Relaxed structures: Co2ZrSi2

In Co2ZrSi2, one Si atom in 10 was replaced by Mn, Cu or Au. All runs used one cell of 25 atoms, in which the atoms and the lattice relaxed.

Co2ZrSi2 (I4/mmm), relaxed in vdW-DF3-opt1 (Quantum ESPRESSO):
{"group": "I4/mmm", "cell": {"a": 3.716, "c": 9.599}, "sites": [["Co", "4d", 0, 0.5, 0.25], ["Si", "4e", 0, 0, 0.3775], ["Zr", "2a", 0, 0, 0]]}

Mn substituting for Si in Co2ZrSi2 (I4/mmm), 1 in 10, spin-polarized, relaxed in r2SCAN (our DFT code):
{"group": "I4", "cell": {"a": 8.361, "c": 9.604}, "sites": [["Co", "4b", 0, 0.5, 0.0506], ["Co", "8c", 0.0987, 0.7997, 0.5516], ["Co", "8c", 0.1011, 0.7981, 0.0466], ["Mn", "2a", 0, 0, 0.1827], ["Si", "2a", 0, 0, 0.4237], ["Si", "8c", 0.1005, 0.3012, 0.9233], ["Si", "8c", 0.1012, 0.3001, 0.6765], ["Zr", "2a", 0, 0, 0.7996], ["Zr", "8c", 0.0997, 0.3002, 0.3003]]}

Mn substituting for Si in Co2ZrSi2 (I4/mmm), 1 in 10, spin-polarized, relaxed in PBEsol (our DFT code):
{"group": "I4", "cell": {"a": 8.276, "c": 9.613}, "sites": [["Co", "4b", 0, 0.5, 0.05], ["Co", "8c", 0.099, 0.8028, 0.0517], ["Co", "8c", 0.0996, 0.7996, 0.5504], ["Mn", "2a", 0, 0, 0.1858], ["Si", "2a", 0, 0, 0.4195], ["Si", "8c", 0.0994, 0.3, 0.9221], ["Si", "8c", 0.0998, 0.2995, 0.677], ["Zr", "2a", 0, 0, 0.7979], ["Zr", "8c", 0.0983, 0.2955, 0.2979]]}

Cu substituting for Si in Co2ZrSi2 (I4/mmm), 1 in 10, relaxed in r2SCAN (our DFT code):
{"group": "I4", "cell": {"a": 8.345, "c": 9.563}, "sites": [["Co", "4b", 0, 0.5, 0.0493], ["Co", "8c", 0.0983, 0.799, 0.5509], ["Co", "8c", 0.0995, 0.8005, 0.0462], ["Cu", "2a", 0, 0, 0.1974], ["Si", "2a", 0, 0, 0.4258], ["Si", "8c", 0.1007, 0.2998, 0.923], ["Si", "8c", 0.1032, 0.301, 0.6753], ["Zr", "2a", 0, 0, 0.7984], ["Zr", "8c", 0.1, 0.3017, 0.2995]]}

Cu substituting for Si in Co2ZrSi2 (I4/mmm), 1 in 10, relaxed in PBEsol (our DFT code):
{"group": "I4", "cell": {"a": 8.301, "c": 9.559}, "sites": [["Co", "4b", 0, 0.5, 0.049], ["Co", "8c", 0.0984, 0.7986, 0.5512], ["Co", "8c", 0.0988, 0.8019, 0.0464], ["Cu", "2a", 0, 0, 0.1989], ["Si", "2a", 0, 0, 0.4262], ["Si", "8c", 0.1008, 0.2999, 0.9219], ["Si", "8c", 0.1036, 0.3014, 0.6757], ["Zr", "2a", 0, 0, 0.7972], ["Zr", "8c", 0.1, 0.3017, 0.2997]]}

Cu substituting for Si in Co2ZrSi2 (I4/mmm), 1 in 10, relaxed in HSE12s (our DFT code):
{"group": "I4", "cell": {"a": 8.363, "c": 9.368}, "sites": [["Co", "4b", 0, 0.5, 0.0498], ["Co", "8c", 0.0981, 0.8001, 0.5506], ["Co", "8c", 0.1018, 0.7963, 0.0449], ["Cu", "2a", 0, 0, 0.1938], ["Si", "2a", 0, 0, 0.4274], ["Si", "8c", 0.1007, 0.2998, 0.9269], ["Si", "8c", 0.1025, 0.3002, 0.673], ["Zr", "2a", 0, 0, 0.8036], ["Zr", "8c", 0.0995, 0.3015, 0.2984]]}

Cu substituting for Si in Co2ZrSi2 (I4/mmm), 1 in 10, relaxed in HSE06 (our DFT code):
{"group": "I4", "cell": {"a": 8.348, "c": 9.458}, "sites": [["Co", "4b", 0, 0.5, 0.0497], ["Co", "8c", 0.0981, 0.7996, 0.5507], ["Co", "8c", 0.1011, 0.7976, 0.0452], ["Cu", "2a", 0, 0, 0.1955], ["Si", "2a", 0, 0, 0.4268], ["Si", "8c", 0.1006, 0.2997, 0.9254], ["Si", "8c", 0.1029, 0.3004, 0.6739], ["Zr", "2a", 0, 0, 0.8016], ["Zr", "8c", 0.0996, 0.3017, 0.299]]}

Au substituting for Si in Co2ZrSi2 (I4/mmm), 1 in 10, relaxed in r2SCAN (our DFT code):
{"group": "I4", "cell": {"a": 8.381, "c": 9.694}, "sites": [["Au", "2a", 0, 0, 0.2039], ["Co", "4b", 0, 0.5, 0.0487], ["Co", "8c", 0.0989, 0.7968, 0.5547], ["Co", "8c", 0.1004, 0.797, 0.0376], ["Si", "2a", 0, 0, 0.4397], ["Si", "8c", 0.1033, 0.3022, 0.9208], ["Si", "8c", 0.1051, 0.3029, 0.6749], ["Zr", "2a", 0, 0, 0.7951], ["Zr", "8c", 0.1016, 0.3081, 0.303]]}

Au substituting for Si in Co2ZrSi2 (I4/mmm), 1 in 10, relaxed in PBEsol (our DFT code):
{"group": "I4", "cell": {"a": 8.337, "c": 9.681}, "sites": [["Au", "2a", 0, 0, 0.2048], ["Co", "4b", 0, 0.5, 0.0484], ["Co", "8c", 0.0991, 0.7963, 0.5551], ["Co", "8c", 0.0997, 0.7982, 0.0379], ["Si", "2a", 0, 0, 0.4402], ["Si", "8c", 0.1033, 0.3023, 0.9198], ["Si", "8c", 0.1054, 0.3033, 0.6754], ["Zr", "2a", 0, 0, 0.7944], ["Zr", "8c", 0.1014, 0.3077, 0.3028]]}

Au substituting for Si in Co2ZrSi2 (I4/mmm), 1 in 10, relaxed in vdW-DF3-opt1 (Quantum ESPRESSO):
{"group": "I4", "cell": {"a": 8.364, "c": 9.699}, "sites": [["Au", "2a", 0, 0, 0.2049], ["Co", "4b", 0, 0.5, 0.0485], ["Co", "8c", 0.099, 0.7962, 0.5553], ["Co", "8c", 0.0998, 0.7981, 0.0373], ["Si", "2a", 0, 0, 0.441], ["Si", "8c", 0.1035, 0.3025, 0.92], ["Si", "8c", 0.1057, 0.3035, 0.6752], ["Zr", "2a", 0, 0, 0.7945], ["Zr", "8c", 0.1015, 0.3076, 0.3029]]}

Au substituting for Si in Co2ZrSi2 (I4/mmm), 1 in 10, relaxed in HSE12s (our DFT code):
{"group": "I4", "cell": {"a": 8.387, "c": 9.511}, "sites": [["Au", "2a", 0, 0, 0.2036], ["Co", "4b", 0, 0.5, 0.0491], ["Co", "8c", 0.0985, 0.7979, 0.5552], ["Co", "8c", 0.1019, 0.7946, 0.036], ["Si", "2a", 0, 0, 0.4422], ["Si", "8c", 0.1036, 0.303, 0.9242], ["Si", "8c", 0.1052, 0.3029, 0.6722], ["Zr", "2a", 0, 0, 0.8], ["Zr", "8c", 0.1011, 0.3064, 0.3014]]}

Au substituting for Si in Co2ZrSi2 (I4/mmm), 1 in 10, relaxed in HSE06 (our DFT code):
{"group": "I4", "cell": {"a": 8.373, "c": 9.599}, "sites": [["Au", "2a", 0, 0, 0.204], ["Co", "4b", 0, 0.5, 0.0488], ["Co", "8c", 0.0985, 0.7974, 0.5549], ["Co", "8c", 0.1013, 0.7956, 0.0366], ["Si", "2a", 0, 0, 0.441], ["Si", "8c", 0.1033, 0.3025, 0.9229], ["Si", "8c", 0.1053, 0.3029, 0.6733], ["Zr", "2a", 0, 0, 0.7975], ["Zr", "8c", 0.1012, 0.307, 0.3023]]}
